Relaxed structures: Ba3Ge2Si2

In Ba3Ge2Si2, every Ge atom was replaced by As, Sb or Pb. Each began in the structure of Ba3Ge2Si2, and the atoms and the lattice relaxed within its symmetry.

Ba3Ge2Si2 (Immm), relaxed in r2SCAN (VASP):
{"group": "Immm", "cell": {"a": 4.192, "b": 5.092, "c": 19.25}, "sites": [["Ba", "2a", 0, 0, 0], ["Ba", "4j", 0, 0.5, 0.318], ["Ge", "4j", 0, 0.5, 0.133], ["Si", "4i", 0, 0, 0.4373]]}

Ba3Ge2Si2 (Immm), relaxed in PBEsol (GPAW):
{"group": "Immm", "cell": {"a": 4.15, "b": 5.001, "c": 19.196}, "sites": [["Ba", "2a", 0, 0, 0], ["Ba", "4j", 0, 0.5, 0.3169], ["Ge", "4j", 0, 0.5, 0.1335], ["Si", "4i", 0, 0, 0.4377]]}

Ba3As2Si2 (Immm), unstable to distortion according to a learned potential, relaxed in PBEsol (GPAW):
{"group": "Immm", "cell": {"a": 4.578, "b": 4.823, "c": 18.415}, "sites": [["As", "4j", 0, 0.5, 0.1294], ["Ba", "2a", 0, 0, 0], ["Ba", "4j", 0, 0.5, 0.3156], ["Si", "4i", 0, 0, 0.4332]]}

Ba3Sb2Si2 (Immm), unstable to distortion according to a learned potential, relaxed in PBEsol (GPAW):
{"group": "Immm", "cell": {"a": 4.873, "b": 4.936, "c": 19.179}, "sites": [["Ba", "2a", 0, 0, 0], ["Ba", "4j", 0, 0.5, 0.3202], ["Sb", "4j", 0, 0.5, 0.1331], ["Si", "4i", 0, 0, 0.4361]]}

Ba3Pb2Si2 (Immm), unstable to distortion according to a learned potential, relaxed in PBEsol (GPAW):
{"group": "Immm", "cell": {"a": 4.574, "b": 5.1, "c": 20.021}, "sites": [["Ba", "2a", 0, 0, 0], ["Ba", "4j", 0, 0.5, 0.3219], ["Pb", "4j", 0, 0.5, 0.1374], ["Si", "4i", 0, 0, 0.4409]]}

Ba3Pb2Si2 (Immm), held on the lattice of Ba3Ge2Si2, relaxed in r2SCAN (VASP):
{"group": "Immm", "cell": {"a": 4.192, "b": 5.091, "c": 19.251}, "sites": [["Ba", "2a", 0, 0, 0], ["Ba", "4j", 0, 0.5, 0.3184], ["Pb", "4j", 0, 0.5, 0.1413], ["Si", "4i", 0, 0, 0.4406]]}

Ba3Pb2Si2 (Immm), held on the lattice of Ba3Ge2Si2, relaxed in PBEsol (GPAW):
{"group": "Immm", "cell": {"a": 4.149, "b": 5.001, "c": 19.195}, "sites": [["Ba", "2a", 0, 0, 0], ["Ba", "4j", 0, 0.5, 0.3169], ["Pb", "4j", 0, 0.5, 0.1412], ["Si", "4i", 0, 0, 0.4408]]}
